Relaxed structures: MgTiO3

In MgTiO3 at 2.5 GPa, every Ti atom was replaced by Ge or Sn. Each began in the structure of MgTiO3, and the atoms and the lattice relaxed at 2.5 GPa within its symmetry.

MgTiO3 (R-3), at 2.5 GPa, relaxed in LDA (CP2K):
{"group": "R-3", "cell": {"a": 5.006, "c": 13.636}, "sites": [["Mg", "6c", 0, 0, 0.3569], ["O", "18f", 0.0195, 0.6449, 0.42], ["Ti", "6c", 0, 0, 0.1446]]}

MgGeO3 (R-3), at 2.5 GPa, relaxed in LDA (CP2K):
{"group": "R-3", "cell": {"a": 4.901, "c": 13.564}, "sites": [["Ge", "6c", 0, 0, 0.1528], ["Mg", "6c", 0, 0, 0.36], ["O", "18f", 0.0183, 0.3784, 0.4224]]}

MgSnO3 (R-3), at 2.5 GPa, relaxed in LDA (CP2K):
{"group": "R-3", "cell": {"a": 5.216, "c": 13.852}, "sites": [["Mg", "6c", 0, 0, 0.358], ["O", "18f", 0.0075, 0.7049, 0.7509], ["Sn", "6c", 0, 0, 0.1461]]}
